Relaxed structures: Ti3Sn

The amount of Mn in Ti3Sn was varied, by putting it in place of one Sn atom in cells of 24 and 16 atoms. In each cell the atoms and the lattice relaxed.

Mn substituting for Sn in Ti3Sn (P63/mmc), 16.7% Mn, spin-polarized, relaxed in r2SCAN (doubtful: the cells may be in different spin or electronic states, so their differences needn't come from the stated change):
{"group": "R32", "cell": {"a": 10.159, "c": 14.368}, "sites": [["Mn", "3b", 0, 0, 0.5], ["Sn", "6c", 0, 0, 0.1662], ["Sn", "9d", 0, 0.3324, 0], ["Ti", "9d", 0, 0.8287, 0], ["Ti", "9e", 0, 0.5057, 0.5], ["Ti", "18f", 0.0006, 0.8351, 0.3361], ["Ti", "18f", 0.0067, 0.5039, 0.1661]]}

Mn substituting for Sn in Ti3Sn (P63/mmc), 16.7% Mn, spin-polarized, relaxed in PBEsol:
{"group": "R32", "cell": {"a": 10.027, "c": 14.116}, "sites": [["Mn", "3b", 0, 0, 0.5], ["Sn", "6c", 0, 0, 0.1648], ["Sn", "9d", 0, 0.3323, 0], ["Ti", "9d", 0, 0.8259, 0], ["Ti", "9e", 0, 0.5029, 0.5], ["Ti", "18f", 0.0005, 0.837, 0.3365], ["Ti", "18f", 0.009, 0.5058, 0.1662]]}

Mn substituting for Sn in Ti3Sn (P63/mmc), 16.7% Mn, spin-polarized, relaxed in HSE06 (doubtful):
{"group": "R32", "cell": {"a": 10.183, "c": 14.431}, "sites": [["Mn", "3b", 0, 0, 0.5], ["Sn", "6c", 0, 0, 0.1639], ["Sn", "9d", 0, 0.3328, 0], ["Ti", "9d", 0, 0.8195, 0], ["Ti", "9e", 0, 0.502, 0.5], ["Ti", "18f", 0.0004, 0.8362, 0.3339], ["Ti", "18f", 0.0063, 0.5067, 0.1654]]}

Mn substituting for Sn in Ti3Sn (P63/mmc), 16.7% Mn, spin-polarized, relaxed in HISS (doubtful):
{"group": "R32", "cell": {"a": 10.231, "c": 14.57}, "sites": [["Mn", "3b", 0, 0, 0.5], ["Sn", "6c", 0, 0, 0.1619], ["Sn", "9d", 0, 0.3334, 0], ["Ti", "9d", 0, 0.8179, 0], ["Ti", "9e", 0, 0.5007, 0.5], ["Ti", "18f", 0.0004, 0.8347, 0.3336], ["Ti", "18f", 0.0047, 0.5041, 0.1662]]}

Mn substituting for Sn in Ti3Sn (P63/mmc), 25% Mn, spin-polarized, relaxed in r2SCAN (doubtful: the cells may be in different spin or electronic states, so their differences needn't come from the stated change):
{"group": "P-6m2", "cell": {"a": 5.858, "c": 9.555}, "sites": [["Mn", "1a", 0, 0, 0], ["Sn", "1b", 0, 0, 0.5], ["Sn", "2h", "1/3", "2/3", 0.2491], ["Ti", "3j", 0.5017, 0.0034, 0], ["Ti", "3k", 0.5025, 0.0049, 0.5], ["Ti", "6n", 0.3339, 0.1669, 0.2479]]}

Mn substituting for Sn in Ti3Sn (P63/mmc), 25% Mn, spin-polarized, relaxed in PBEsol:
{"group": "P-6m2", "cell": {"a": 5.791, "c": 9.354}, "sites": [["Mn", "1a", 0, 0, 0], ["Sn", "1b", 0, 0, 0.5], ["Sn", "2h", "1/3", "2/3", 0.2496], ["Ti", "3j", 0.5004, 0.0008, 0], ["Ti", "3k", 0.5026, 0.0052, 0.5], ["Ti", "6n", 0.3318, 0.1659, 0.2444]]}

Mn substituting for Sn in Ti3Sn (P63/mmc), 25% Mn, spin-polarized, relaxed in HSE06 (doubtful):
{"group": "P-6m2", "cell": {"a": 5.862, "c": 9.667}, "sites": [["Mn", "1a", 0, 0, 0], ["Sn", "1b", 0, 0, 0.5], ["Sn", "2h", "1/3", "2/3", 0.249], ["Ti", "3j", 0.5085, 0.0169, 0], ["Ti", "3k", 0.5024, 0.0049, 0.5], ["Ti", "6n", 0.3342, 0.1671, 0.2509]]}

Mn substituting for Sn in Ti3Sn (P63/mmc), 25% Mn, spin-polarized, relaxed in HISS (doubtful):
{"group": "P-6m2", "cell": {"a": 5.883, "c": 9.786}, "sites": [["Mn", "1a", 0, 0, 0], ["Sn", "1b", 0, 0, 0.5], ["Sn", "2h", "1/3", "2/3", 0.247], ["Ti", "3j", 0.5102, 0.0204, 0], ["Ti", "3k", 0.504, 0.0081, 0.5], ["Ti", "6n", 0.334, 0.167, 0.2506]]}
